Relaxed structures: CoGa2Al6

One point defect at a time was put into CoGa2Al6: Ga vacancy; Al-on-Ga antisite. The perfect cell has 54 atoms. Its lattice was held, and the atoms relaxed.

CoGa2Al6 (P31m), relaxed in r2SCAN (our DFT code):
{"group": "P31m", "cell": {"a": 6.833, "c": 3.467}, "sites": [["Al", "3c", 0, 0.3637, 0.0001], ["Al", "3c", 0, 0.7529, 0.4999], ["Co", "1a", 0, 0, 0.9998], ["Ga", "2b", "1/3", "2/3", 0.5002]]}

CoGa2Al6 (P31m), relaxed in PBEsol (our DFT code):
{"group": "P31m", "cell": {"a": 6.837, "c": 3.46}, "sites": [["Al", "3c", 0, 0.2475, 0.5001], ["Al", "3c", 0, 0.6343, 0], ["Co", "1a", 0, 0, 0.0002], ["Ga", "2b", "1/3", "2/3", 0.4997]]}

CoGa2Al6 (P31m), relaxed in vdW-DF2 (VASP):
{"group": "P31m", "cell": {"a": 6.992, "c": 3.717}, "sites": [["Al", "3c", 0, 0.3537, 0.9999], ["Al", "3c", 0, 0.7595, 0.4997], ["Co", "1a", 0, 0, 0.9997], ["Ga", "2b", "1/3", "2/3", 0.5007]]}

CoGa2Al6 (P31m), relaxed in r2SCAN+SOC (our DFT code):
{"group": "P31m", "cell": {"a": 6.835, "c": 3.464}, "sites": [["Al", "3c", 0, 0.3638, 0.0001], ["Al", "3c", 0, 0.7527, 0.4998], ["Co", "1a", 0, 0, 0.9998], ["Ga", "2b", "1/3", "2/3", 0.5003]]}

A neutral Ga vacancy in CoGa2Al6 (P31m), 54-atom cell, relaxed in r2SCAN (our DFT code):
{"group": "R3", "cell": {"a": 11.835, "c": 20.802}, "sites": [["Al", "9b", 0.0754, 0.4885, 0.4168], ["Al", "9b", 0.0766, 0.4938, 0.7485], ["Al", "9b", 0.0772, 0.2519, 0.418], ["Al", "9b", 0.0812, 0.2478, 0.5835], ["Al", "9b", 0.0836, 0.5054, 0.5829], ["Al", "9b", 0.0878, 0.2371, 0.2497], ["Al", "9b", 0.198, 0.1137, 0.3306], ["Al", "9b", 0.202, 0.1149, 0.1682], ["Al", "9b", 0.2094, 0.7568, 0.1683], ["Al", "9b", 0.2095, 0.1155, 0.9996], ["Al", "9b", 0.2098, 0.7609, 0.3335], ["Al", "9b", 0.2115, 0.1173, 0.8328], ["Co", "9b", 0.0012, 0.3299, 0.1721], ["Co", "9b", 0.0049, 0.3375, 0.9944], ["Ga", "3a", 0, 0, 0.0826], ["Ga", "3a", 0, 0, 0.4206], ["Ga", "3a", 0, 0, 0.5874], ["Ga", "3a", 0, 0, 0.7471], ["Ga", "3a", 0, 0, 0.9145], ["Ga", "9b", 0.0002, 0.6678, 0.7499], ["Ga", "9b", 0.0047, 0.6705, 0.5839]]}

A neutral Ga vacancy in CoGa2Al6 (P31m), 54-atom cell, relaxed in PBEsol (our DFT code):
{"group": "R3", "cell": {"a": 11.842, "c": 20.761}, "sites": [["Al", "9b", 0.0766, 0.4904, 0.0835], ["Al", "9b", 0.0774, 0.4946, 0.4148], ["Al", "9b", 0.0783, 0.2519, 0.0849], ["Al", "9b", 0.0809, 0.2482, 0.25], ["Al", "9b", 0.0827, 0.5045, 0.2498], ["Al", "9b", 0.0868, 0.2369, 0.9164], ["Al", "9b", 0.1969, 0.1141, 0.9976], ["Al", "9b", 0.2005, 0.1152, 0.8348], ["Al", "9b", 0.2085, 0.7562, 0.8349], ["Al", "9b", 0.2091, 0.759, 0.9998], ["Al", "9b", 0.21, 0.1176, 0.4998], ["Al", "9b", 0.2104, 0.1176, 0.6661], ["Co", "9b", 0.0009, 0.3296, 0.838], ["Co", "9b", 0.0047, 0.3377, 0.6619], ["Ga", "3a", 0, 0, 0.0881], ["Ga", "3a", 0, 0, 0.2528], ["Ga", "3a", 0, 0, 0.4137], ["Ga", "3a", 0, 0, 0.5823], ["Ga", "3a", 0, 0, 0.7483], ["Ga", "9b", 0.0002, 0.6676, 0.4167], ["Ga", "9b", 0.0042, 0.6701, 0.2503]]}

A neutral Ga vacancy in CoGa2Al6 (P31m), 54-atom cell, relaxed in r2SCAN+SOC (our DFT code):
{"group": "R3", "cell": {"a": 11.839, "c": 20.782}, "sites": [["Al", "9b", 0.0753, 0.4885, 0.4168], ["Al", "9b", 0.0765, 0.4937, 0.7486], ["Al", "9b", 0.0771, 0.2518, 0.4179], ["Al", "9b", 0.0814, 0.2478, 0.5835], ["Al", "9b", 0.0837, 0.5057, 0.5828], ["Al", "9b", 0.0879, 0.2371, 0.2496], ["Al", "9b", 0.198, 0.1136, 0.3304], ["Al", "9b", 0.2019, 0.1148, 0.1683], ["Al", "9b", 0.2093, 0.1154, 0.9996], ["Al", "9b", 0.2096, 0.7567, 0.1683], ["Al", "9b", 0.2097, 0.761, 0.3335], ["Al", "9b", 0.2115, 0.1174, 0.8327], ["Co", "9b", 0.0012, 0.33, 0.1722], ["Co", "9b", 0.0049, 0.3374, 0.9943], ["Ga", "3a", 0, 0, 0.0827], ["Ga", "3a", 0, 0, 0.4205], ["Ga", "3a", 0, 0, 0.5877], ["Ga", "3a", 0, 0, 0.747], ["Ga", "3a", 0, 0, 0.9144], ["Ga", "9b", 0.0003, 0.6677, 0.7499], ["Ga", "9b", 0.0046, 0.6704, 0.584]]}

A neutral Al-on-Ga antisite in CoGa2Al6 (P31m), 54-atom cell, relaxed in r2SCAN (our DFT code):
{"group": "R3", "cell": {"a": 11.835, "c": 20.802}, "sites": [["Al", "3a", 0, 0, 0.2499], ["Al", "9b", 0.0796, 0.4951, 0.9164], ["Al", "9b", 0.0805, 0.2499, 0.9168], ["Al", "9b", 0.0817, 0.4978, 0.2501], ["Al", "9b", 0.0823, 0.2507, 0.0836], ["Al", "9b", 0.0825, 0.499, 0.0829], ["Al", "9b", 0.0832, 0.2501, 0.7501], ["Al", "9b", 0.21, 0.1194, 0.4995], ["Al", "9b", 0.2109, 0.1212, 0.0007], ["Al", "9b", 0.2112, 0.7591, 0.8341], ["Al", "9b", 0.2113, 0.7567, 0.4999], ["Al", "9b", 0.2116, 0.1209, 0.6666], ["Al", "9b", 0.2119, 0.7594, 0.9992], ["Co", "9b", 0.0002, 0.3348, 0.3342], ["Co", "9b", 0.0015, 0.3335, 0.4991], ["Ga", "3a", 0, 0, 0.0866], ["Ga", "3a", 0, 0, 0.4135], ["Ga", "3a", 0, 0, 0.5836], ["Ga", "3a", 0, 0, 0.7502], ["Ga", "3a", 0, 0, 0.9165], ["Ga", "9b", 0, 0.6666, 0.9167], ["Ga", "9b", 0.0006, 0.6671, 0.0834]]}

A neutral Al-on-Ga antisite in CoGa2Al6 (P31m), 54-atom cell, relaxed in PBEsol (our DFT code):
{"group": "R3", "cell": {"a": 11.842, "c": 20.761}, "sites": [["Al", "3a", 0, 0, 0.9166], ["Al", "9b", 0.0802, 0.4958, 0.5831], ["Al", "9b", 0.081, 0.2498, 0.5834], ["Al", "9b", 0.082, 0.4983, 0.9167], ["Al", "9b", 0.0823, 0.2506, 0.7503], ["Al", "9b", 0.0825, 0.499, 0.7496], ["Al", "9b", 0.0831, 0.2501, 0.4167], ["Al", "9b", 0.2096, 0.1203, 0.1662], ["Al", "9b", 0.2103, 0.1217, 0.6673], ["Al", "9b", 0.2103, 0.7577, 0.5006], ["Al", "9b", 0.2107, 0.7556, 0.1666], ["Al", "9b", 0.2109, 0.758, 0.6661], ["Al", "9b", 0.2111, 0.1217, 0.3332], ["Co", "9b", 0.0001, 0.3346, 0.0006], ["Co", "9b", 0.0015, 0.3336, 0.166], ["Ga", "3a", 0, 0, 0.0806], ["Ga", "3a", 0, 0, 0.2503], ["Ga", "3a", 0, 0, 0.4168], ["Ga", "3a", 0, 0, 0.5832], ["Ga", "3a", 0, 0, 0.7529], ["Ga", "9b", 0.0001, 0.6668, 0.2501], ["Ga", "9b", 0.0005, 0.667, 0.75]]}

A neutral Al-on-Ga antisite in CoGa2Al6 (P31m), 54-atom cell, relaxed in vdW-DF2 (VASP):
{"group": "R3", "cell": {"a": 12.11, "c": 22.303}, "sites": [["Al", "3a", 0, 0, 0.2498], ["Al", "9b", 0.0795, 0.4934, 0.7493], ["Al", "9b", 0.0795, 0.2529, 0.9167], ["Al", "9b", 0.0795, 0.4943, 0.9167], ["Al", "9b", 0.0797, 0.4939, 0.4172], ["Al", "9b", 0.0799, 0.2528, 0.5832], ["Al", "9b", 0.08, 0.4938, 0.0833], ["Al", "9b", 0.2123, 0.1146, 0.3321], ["Al", "9b", 0.2126, 0.1146, 0.1676], ["Al", "9b", 0.2144, 0.7642, 0.6669], ["Al", "9b", 0.2148, 0.1174, 0.667], ["Al", "9b", 0.2149, 0.764, 0.1665], ["Al", "9b", 0.2153, 0.764, 0.4999], ["Co", "9b", 0.0002, 0.3328, 0.4999], ["Co", "9b", 0.0002, 0.3328, 0.6667], ["Ga", "3a", 0, 0, 0.0829], ["Ga", "3a", 0, 0, 0.4173], ["Ga", "3a", 0, 0, 0.5834], ["Ga", "3a", 0, 0, 0.7502], ["Ga", "3a", 0, 0, 0.9172], ["Ga", "9b", 0.0001, 0.6664, 0.7501], ["Ga", "9b", 0.0008, 0.6668, 0.5834]]}

A neutral Al-on-Ga antisite in CoGa2Al6 (P31m), 54-atom cell, relaxed in r2SCAN+SOC (our DFT code):
{"group": "R3", "cell": {"a": 11.839, "c": 20.782}, "sites": [["Al", "3a", 0, 0, 0.2499], ["Al", "9b", 0.0796, 0.495, 0.9164], ["Al", "9b", 0.0805, 0.2499, 0.9168], ["Al", "9b", 0.0817, 0.4978, 0.2501], ["Al", "9b", 0.0824, 0.2506, 0.0836], ["Al", "9b", 0.0826, 0.4993, 0.0829], ["Al", "9b", 0.0833, 0.25, 0.7501], ["Al", "9b", 0.21, 0.1194, 0.4995], ["Al", "9b", 0.2109, 0.1213, 0.0007], ["Al", "9b", 0.2112, 0.7567, 0.4999], ["Al", "9b", 0.2112, 0.7591, 0.8341], ["Al", "9b", 0.2114, 0.1208, 0.6666], ["Al", "9b", 0.2119, 0.7594, 0.9992], ["Co", "9b", 0.0003, 0.3348, 0.3343], ["Co", "9b", 0.0015, 0.3335, 0.499], ["Ga", "3a", 0, 0, 0.0866], ["Ga", "3a", 0, 0, 0.4134], ["Ga", "3a", 0, 0, 0.5835], ["Ga", "3a", 0, 0, 0.7503], ["Ga", "3a", 0, 0, 0.9165], ["Ga", "9b", 0, 0.6666, 0.9167], ["Ga", "9b", 0.0006, 0.6671, 0.0834]]}
